Relaxed structures: Ga4SeS3

The S and Se atoms of Ga4SeS3 were arranged in different patterns on the sites that they share. All patterns used one cell of 16 atoms with 8 of these sites, and the atoms and the lattice relaxed.

Ga4SeS3 (P-6m2), relaxed in PBE+D3(BJ) (GPAW):
{"group": "P-6m2", "cell": {"a": 3.65, "c": 31.154}, "sites": [["Ga", "2g", 0, 0, 0.207], ["Ga", "2g", 0, 0, 0.2859], ["Ga", "2i", "2/3", "1/3", 0.0394], ["Ga", "2i", "2/3", "1/3", 0.4607], ["S", "2g", 0, 0, 0.074], ["S", "2i", "2/3", "1/3", 0.1724], ["S", "2i", "2/3", "1/3", 0.3205], ["Se", "2g", 0, 0, 0.4208]]}

Ga4SeS3 (P-3m1), P-3m1 order with 17% unlike pairs, relaxed in PBE+D3(BJ) (GPAW):
{"group": "P-3m1", "cell": {"a": 3.65, "c": 31.151}, "sites": [["Ga", "2d", "1/3", "2/3", 0.3376], ["Ga", "2d", "1/3", "2/3", 0.4162], ["Ga", "2d", "1/3", "2/3", 0.8373], ["Ga", "2d", "1/3", "2/3", 0.9162], ["S", "2d", "1/3", "2/3", 0.0492], ["S", "2d", "1/3", "2/3", 0.1973], ["S", "2d", "1/3", "2/3", 0.5491], ["Se", "2d", "1/3", "2/3", 0.7024]]}

Ga4SeS3 (P-3m1), P-3m1 order with 0% unlike pairs, relaxed in PBE+D3(BJ) (GPAW):
{"group": "P-3m1", "cell": {"a": 3.65, "c": 31.144}, "sites": [["Ga", "2d", "1/3", "2/3", 0.0839], ["Ga", "2d", "1/3", "2/3", 0.1628], ["Ga", "2d", "1/3", "2/3", 0.591], ["Ga", "2d", "1/3", "2/3", 0.6697], ["S", "2d", "1/3", "2/3", 0.2957], ["S", "2d", "1/3", "2/3", 0.8026], ["S", "2d", "1/3", "2/3", 0.9507], ["Se", "2d", "1/3", "2/3", 0.4491]]}
